Relaxed structures: ScIn3N4

In ScIn3N4, every Sc atom was replaced by B, Al or Ga. Each began in the structure of ScIn3N4, and the atoms and the lattice relaxed within its symmetry.

ScIn3N4 (P-43m), relaxed in rSCAN (VASP):
{"group": "P-43m", "cell": {"a": 4.965}, "sites": [["In", "3c", 0, 0.5, 0.5], ["N", "4e", 0.2445, 0.2445, 0.7555], ["Sc", "1a", 0, 0, 0]]}

ScIn3N4 (P-43m), relaxed in mBEEF (VASP):
{"group": "P-43m", "cell": {"a": 4.981}, "sites": [["In", "3c", 0, 0.5, 0.5], ["N", "4e", 0.2451, 0.2451, 0.7549], ["Sc", "1a", 0, 0, 0]]}

ScIn3N4 (P-43m), relaxed in HISS (our DFT code):
{"group": "P-43m", "cell": {"a": 4.923}, "sites": [["In", "3c", 0, 0.5, 0.5], ["N", "4e", 0.2457, 0.2457, 0.7543], ["Sc", "1a", 0, 0, 0]]}

ScIn3N4 (P-43m), relaxed in LDA (CP2K):
{"group": "P-43m", "cell": {"a": 4.921}, "sites": [["In", "3c", 0, 0.5, 0.5], ["N", "4e", 0.2435, 0.2435, 0.7565], ["Sc", "1a", 0, 0, 0]]}

In3BN4 (P-43m), relaxed in rSCAN (VASP):
{"group": "P-43m", "cell": {"a": 4.638}, "sites": [["B", "1a", 0, 0, 0], ["In", "3c", 0, 0.5, 0.5], ["N", "4e", 0.2041, 0.2041, 0.7959]]}

In3BN4 (P-43m), relaxed in mBEEF (VASP):
{"group": "P-43m", "cell": {"a": 4.641}, "sites": [["B", "1a", 0, 0, 0], ["In", "3c", 0, 0.5, 0.5], ["N", "4e", 0.2041, 0.2041, 0.7959]]}

In3BN4 (P-43m), relaxed in HISS (our DFT code):
{"group": "P-43m", "cell": {"a": 4.596}, "sites": [["B", "1a", 0, 0, 0], ["In", "3c", 0, 0.5, 0.5], ["N", "4e", 0.2063, 0.2063, 0.7937]]}

In3BN4 (P-43m), relaxed in LDA (CP2K):
{"group": "P-43m", "cell": {"a": 4.607}, "sites": [["B", "1a", 0, 0, 0], ["In", "3c", 0, 0.5, 0.5], ["N", "4e", 0.2034, 0.2034, 0.7966]]}

AlIn3N4 (P-43m), relaxed in rSCAN (VASP):
{"group": "P-43m", "cell": {"a": 4.831}, "sites": [["Al", "1a", 0, 0, 0], ["In", "3c", 0, 0.5, 0.5], ["N", "4e", 0.2288, 0.2288, 0.7712]]}

AlIn3N4 (P-43m), relaxed in mBEEF (VASP):
{"group": "P-43m", "cell": {"a": 4.838}, "sites": [["Al", "1a", 0, 0, 0], ["In", "3c", 0, 0.5, 0.5], ["N", "4e", 0.2286, 0.2286, 0.7714]]}

AlIn3N4 (P-43m), relaxed in HSE06 (our DFT code):
{"group": "P-43m", "cell": {"a": 4.822}, "sites": [["Al", "1a", 0, 0, 0], ["In", "3c", 0, 0.5, 0.5], ["N", "4e", 0.2299, 0.2299, 0.7701]]}

AlIn3N4 (P-43m), relaxed in HISS (our DFT code):
{"group": "P-43m", "cell": {"a": 4.791}, "sites": [["Al", "1a", 0, 0, 0], ["In", "3c", 0, 0.5, 0.5], ["N", "4e", 0.2306, 0.2306, 0.7694]]}

In3GaN4 (P-43m), relaxed in rSCAN (VASP):
{"group": "P-43m", "cell": {"a": 4.872}, "sites": [["Ga", "1a", 0, 0, 0], ["In", "3c", 0, 0.5, 0.5], ["N", "4e", 0.2345, 0.2345, 0.7655]]}

In3GaN4 (P-43m), relaxed in mBEEF (VASP):
{"group": "P-43m", "cell": {"a": 4.875}, "sites": [["Ga", "1a", 0, 0, 0], ["In", "3c", 0, 0.5, 0.5], ["N", "4e", 0.2345, 0.2345, 0.7655]]}

In3GaN4 (P-43m), relaxed in HSE06 (our DFT code):
{"group": "P-43m", "cell": {"a": 4.86}, "sites": [["Ga", "1a", 0, 0, 0], ["In", "3c", 0, 0.5, 0.5], ["N", "4e", 0.2351, 0.2351, 0.7649]]}

In3GaN4 (P-43m), relaxed in HISS (our DFT code):
{"group": "P-43m", "cell": {"a": 4.824}, "sites": [["Ga", "1a", 0, 0, 0], ["In", "3c", 0, 0.5, 0.5], ["N", "4e", 0.2354, 0.2354, 0.7646]]}

AlIn3N4 (P-43m), held on the lattice of ScIn3N4, relaxed in r2SCAN (our DFT code):
{"group": "P-43m", "cell": {"a": 4.965}, "sites": [["Al", "1a", 0, 0, 0], ["In", "3c", 0, 0.5, 0.5], ["N", "4e", 0.2294, 0.2294, 0.7706]]}

AlIn3N4 (P-43m), held on the lattice of ScIn3N4, relaxed in PBEsol (our DFT code):
{"group": "P-43m", "cell": {"a": 4.948}, "sites": [["Al", "1a", 0, 0, 0], ["In", "3c", 0, 0.5, 0.5], ["N", "4e", 0.2299, 0.2299, 0.7701]]}

AlIn3N4 (P-43m), held on the lattice of ScIn3N4, relaxed in rSCAN (VASP):
{"group": "P-43m", "cell": {"a": 4.965}, "sites": [["Al", "1a", 0, 0, 0], ["In", "3c", 0, 0.5, 0.5], ["N", "4e", 0.2292, 0.2292, 0.7708]]}

AlIn3N4 (P-43m), held on the lattice of ScIn3N4, relaxed in mBEEF (VASP):
{"group": "P-43m", "cell": {"a": 4.981}, "sites": [["Al", "1a", 0, 0, 0], ["In", "3c", 0, 0.5, 0.5], ["N", "4e", 0.229, 0.229, 0.771]]}

AlIn3N4 (P-43m), held on the lattice of ScIn3N4, relaxed in HSE06 (our DFT code):
{"group": "P-43m", "cell": {"a": 4.952}, "sites": [["Al", "1a", 0, 0, 0], ["In", "3c", 0, 0.5, 0.5], ["N", "4e", 0.2304, 0.2304, 0.7696]]}

AlIn3N4 (P-43m), held on the lattice of ScIn3N4, relaxed in HISS (our DFT code):
{"group": "P-43m", "cell": {"a": 4.923}, "sites": [["Al", "1a", 0, 0, 0], ["In", "3c", 0, 0.5, 0.5], ["N", "4e", 0.2313, 0.2313, 0.7687]]}
